EuNd2Se4 (I-42d)

The starting structure is Materials Project mp-36407.

Method
VASP relaxed the atoms and the lattice in PBE+U, with PBE PAW potentials (Se, Nd_3, Eu), a 520 eV cutoff, Gaussian smearing of 0.05 eV, U = 6 eV on Eu f and 4×4×4 k-points along the computed cell's own vectors. The spins are collinear and spin–orbit coupling is left out, so no moment has an orbital part. An atom's moment is the part within a sphere round it, so the atoms' moments needn't add up to the cell's. In a test, a search of spin orders like the one below ended with antiparallel spins for three in four known antiferromagnets, and with parallel ones for seven in eight ferromagnets.

Computing times, on virtual CPUs of a shared Intel Xeon server
Method | k-points | Work | Runs | Total CPU time
PBE+U (VASP) | 4×4×4 | 1 cell of 14 atoms, relaxed | 5 | 4.7 h
A total includes any relaxation, mostly from another method's geometry, and further runs for band edges, spin states, other properties or references, whose cells and meshes can differ.

The 4f electrons of Nd are frozen in the core, as in Nd³⁺, so no computed moment includes theirs. By Hund's rules the free ion has 3.27 μB, from spin and orbit together, and a crystal's field can lower that. The PBE+U formation energy is against the pure elements, each relaxed by the same method. It includes the fitted corrections of Wang et al. (2021) that the Materials Project uses: −0.472 eV for each Se. In a test on known compounds, such values lay typically 0.05 eV per atom from measured enthalpies, and over 0.18 in one case of ten. It doesn't show whether the crystal is stable against other compounds.

Structure
The crystal is tetragonal, I-42d (No. 122), with a = 9.041 Å, c = 9.022 Å. These and the sites are of the conventional cell, and the computed one has 14 atoms.

Element | Site | Position | Spin moment in PBE+U, without the 4f electrons of Nd (μB)
Se | 16e | 0.1735, 0.5758, 0.0564 | −0.01
Nd | 8d | 0.1270, 1/4, 0.1250 | 0.00
Eu | 4b | 0, 0, 1/2 | 6.72

Results
Net spin moment of the 14-atom cell, without the 4f electrons of Nd: PBE+U gives 14.00 μB
Formation energy: PBE+U gives −2.211 eV/atom
Volume: PBE+U gives 26.34 Å³ per atom

In PBE+U the state given has parallel spins, and a gap at the computed k-points. Its spins started with sizes of 7 μB on Eu. The crystal was first relaxed from a start with parallel spins, and two other patterns of signs were then tried at that geometry. The first state is the one given. The nearest other had antiparallel spins that cancel, and lay within 1 meV per atom of Eu of it, above or below. So small a difference leaves the true order open. The relaxation kept the symmetry of the atoms and their starting spins. Any distortions of under 0.02 Å were then averaged out.